Relaxed structures: ZnGe2SnO5

In ZnGe2SnO5, every Sn atom was replaced by Si or Hf. Each began in the structure of ZnGe2SnO5, and the atoms and the lattice relaxed within its symmetry.

ZnGe2SnO5 (P3m1), relaxed in r2SCAN+rVV10 (our DFT code):
{"group": "P3m1", "cell": {"a": 3.16, "c": 15.177}, "sites": [["Ge", "1b", "1/3", "2/3", 0.8333], ["Ge", "1c", "2/3", "1/3", 0.0902], ["O", "1a", 0, 0, 0.0307], ["O", "1b", "1/3", "2/3", 0.2881], ["O", "1b", "1/3", "2/3", 0.6007], ["O", "1c", "2/3", "1/3", 0.421], ["O", "1c", "2/3", "1/3", 0.7742], ["Sn", "1a", 0, 0, 0.3555], ["Zn", "1a", 0, 0, 0.6063]]}

ZnGe2SnO5 (P3m1), relaxed in LDA (SIESTA):
{"group": "P3m1", "cell": {"a": 3.173, "c": 13.987}, "sites": [["Ge", "1b", "1/3", "2/3", 0.8384], ["Ge", "1c", "2/3", "1/3", 0.0914], ["O", "1a", 0, 0, 0.0248], ["O", "1b", "1/3", "2/3", 0.2796], ["O", "1b", "1/3", "2/3", 0.5995], ["O", "1c", "2/3", "1/3", 0.4265], ["O", "1c", "2/3", "1/3", 0.7724], ["Sn", "1a", 0, 0, 0.3552], ["Zn", "1a", 0, 0, 0.6121]]}

ZnGe2SiO5 (P3m1), unstable to distortion according to a learned potential, relaxed in r2SCAN+rVV10 (our DFT code):
{"group": "P3m1", "cell": {"a": 2.901, "c": 15.644}, "sites": [["Ge", "1b", "1/3", "2/3", 0.8362], ["Ge", "1c", "2/3", "1/3", 0.0977], ["O", "1a", 0, 0, 0.0319], ["O", "1b", "1/3", "2/3", 0.3033], ["O", "1b", "1/3", "2/3", 0.5774], ["O", "1c", "2/3", "1/3", 0.4105], ["O", "1c", "2/3", "1/3", 0.7676], ["Si", "1a", 0, 0, 0.3587], ["Zn", "1a", 0, 0, 0.6165]]}

ZnGe2HfO5 (P3m1), unstable to distortion according to a learned potential, relaxed in r2SCAN+rVV10 (our DFT code):
{"group": "P3m1", "cell": {"a": 3.18, "c": 15.173}, "sites": [["Ge", "1b", "1/3", "2/3", 0.8327], ["Ge", "1c", "2/3", "1/3", 0.089], ["Hf", "1a", 0, 0, 0.3557], ["O", "1a", 0, 0, 0.0304], ["O", "1b", "1/3", "2/3", 0.2895], ["O", "1b", "1/3", "2/3", 0.6013], ["O", "1c", "2/3", "1/3", 0.4189], ["O", "1c", "2/3", "1/3", 0.7745], ["Zn", "1a", 0, 0, 0.6079]]}

ZnGe2HfO5 (P3m1), unstable to distortion according to a learned potential, relaxed in LDA (SIESTA):
{"group": "P3m1", "cell": {"a": 3.165, "c": 14.173}, "sites": [["Ge", "1b", "1/3", "2/3", 0.8371], ["Ge", "1c", "2/3", "1/3", 0.0911], ["Hf", "1a", 0, 0, 0.3562], ["O", "1a", 0, 0, 0.0255], ["O", "1b", "1/3", "2/3", 0.2853], ["O", "1b", "1/3", "2/3", 0.5988], ["O", "1c", "2/3", "1/3", 0.4208], ["O", "1c", "2/3", "1/3", 0.7719], ["Zn", "1a", 0, 0, 0.6132]]}
